Relaxed structures: Pb4SnSe5

In Pb4SnSe5, one Se atom in 20 (site 2 of 3) was replaced by As, Sb or I. All runs used one cell of 40 atoms, in which the atoms and the lattice relaxed.

Pb4SnSe5 (R-3m), relaxed in PBEsol:
{"group": "R-3m", "cell": {"a": 4.292, "c": 52.579}, "sites": [["Pb", "6c", 0, 0, 0.2003], ["Pb", "6c", 0, 0, 0.399], ["Se", "3b", 0, 0, 0.5], ["Se", "6c", 0, 0, 0.0993], ["Se", "6c", 0, 0, 0.3016], ["Sn", "3a", 0, 0, 0]]}

As substituting for Se (site 2 of 3) in Pb4SnSe5 (R-3m), 1 in 20, relaxed in PBEsol:
{"group": "R-3m", "cell": {"a": 8.55, "c": 52.618}, "sites": [["As", "3b", 0, 0, 0.5], ["Pb", "6c", 0, 0, 0.2004], ["Pb", "6c", 0, 0, 0.399], ["Pb", "18h", 0.0029, 0.5015, 0.6005], ["Pb", "18h", 0.0079, 0.5039, 0.1993], ["Se", "6c", 0, 0, 0.099], ["Se", "6c", 0, 0, 0.3018], ["Se", "9d", 0, 0.5, 0.5], ["Se", "18h", 0.0005, 0.5002, 0.3017], ["Se", "18h", 0.0007, 0.5003, 0.9008], ["Sn", "3a", 0, 0, 0], ["Sn", "9e", 0, 0.5, 0]]}

Sb substituting for Se (site 2 of 3) in Pb4SnSe5 (R-3m), 1 in 20, relaxed in PBEsol:
{"group": "R-3m", "cell": {"a": 8.576, "c": 52.766}, "sites": [["Pb", "6c", 0, 0, 0.1009], ["Pb", "6c", 0, 0, 0.2996], ["Pb", "18h", 0.0001, 0.5001, 0.1011], ["Pb", "18h", 0.0026, 0.5013, 0.2995], ["Sb", "3a", 0, 0, 0], ["Se", "6c", 0, 0, 0.1978], ["Se", "6c", 0, 0, 0.4029], ["Se", "9e", 0, 0.5, 0], ["Se", "18h", 0.0011, 0.5005, 0.8018], ["Se", "18h", 0.0016, 0.5008, 0.401], ["Sn", "3b", 0, 0, 0.5], ["Sn", "9d", 0, 0.5, 0.5]]}

I substituting for Se (site 2 of 3) in Pb4SnSe5 (R-3m), 1 in 20, relaxed in PBEsol:
{"group": "R-3m", "cell": {"a": 8.636, "c": 52.712}, "sites": [["I", "3a", 0, 0, 0], ["Pb", "6c", 0, 0, 0.101], ["Pb", "6c", 0, 0, 0.3], ["Pb", "18h", 0.0071, 0.5035, 0.8976], ["Pb", "18h", 0.0195, 0.5097, 0.297], ["Se", "6c", 0, 0, 0.1977], ["Se", "6c", 0, 0, 0.4033], ["Se", "9e", 0, 0.5, 0], ["Se", "18h", 0.0003, 0.5001, 0.8017], ["Se", "18h", 0.0004, 0.5002, 0.4009], ["Sn", "3b", 0, 0, 0.5], ["Sn", "9d", 0, 0.5, 0.5]]}
